AuCu2Li (I-4m2)

AuCu2Li was derived from AuCu2Zn (I-4m2) by replacing Zn by Mg, then replacing Mg by Li.

Method
The geometry is from r2SCAN (our DFT code, 500 eV cutoff) under symmetry constraints. Single-point runs followed with RPA@r2SCAN (VASP). Values from the hybrid HSE06 (our DFT code) and PBEsol (our DFT code) follow a separate relaxation.

Computing times, on virtual CPUs of a shared AMD EPYC server
Method | k-points | One run
r2SCAN (our DFT code) | 13×13×13 | 2.1 min on 1 CPU
r2SCAN (VASP) | 13×13×13 | not given
PBEsol (our DFT code) | 13×13×13 | 70 s on 1 CPU
r2SCAN+SOC (our DFT code) | 13×13×13 | 5.2 min on 4 CPUs
HSE06 (our DFT code) | 11×11×11 | 1.8 min on 8 CPUs
RPA@r2SCAN (VASP) | n/a | not given
One run is the wall time to compute the 4-atom cell from scratch, at fixed geometry with those k-points, plus any analysis of its bands, orbitals and charges, which differs between methods. The RPA's time for a cell covers about twenty starts of its program, on the primitive cell and several k-meshes, which count as one run.

The RPA's numerical error is about 5 meV per atom in a crystal with a clear gap and 15 in one without, or at times three times that, so it doesn't resolve smaller differences. HSE06 tends to make a metal's bands too wide and its moments too large, so a GGA is often nearer to measurement. The density of states is a broadened average over interpolated bands, and can be 20% or more from the value at the Fermi level itself.

Structure
data_AuCu2Li
_symmetry_space_group_name_H-M 'I-4m2'
_symmetry_Int_Tables_number 119
_cell_length_a 3.751
_cell_length_b 3.751
_cell_length_c 7.472
_cell_angle_alpha 90
_cell_angle_beta 90
_cell_angle_gamma 90
loop_
_atom_site_label
_atom_site_fract_x
_atom_site_fract_y
_atom_site_fract_z
Cu1 0 0 0
Cu2 0.5 0 0.25
Li1 0 0.5 0.25
Au1 0 0 0.5

Stability
At 0 K, PBEsol finds no imaginary vibration at the zone centre.

Properties
Property | Method and value
Formation energy (eV/atom) | r2SCAN gives −0.185, HSE06 gives −0.205, PBEsol gives −0.181, RPA@r2SCAN gives −0.191
Volume per atom (Å³) | r2SCAN gives 13.14, HSE06 gives 13.58, PBEsol gives 12.90
Bulk modulus (GPa) | PBEsol gives 119
Density of states at E_F (states/eV per atom) | r2SCAN gives 0.25, HSE06 gives 0.23, PBEsol gives 0.26
Shear modulus (GPa) | PBEsol gives 44
Debye temperature from elasticity (K) | PBEsol gives 290

It has no band gap in r2SCAN. It has none in HSE06 either.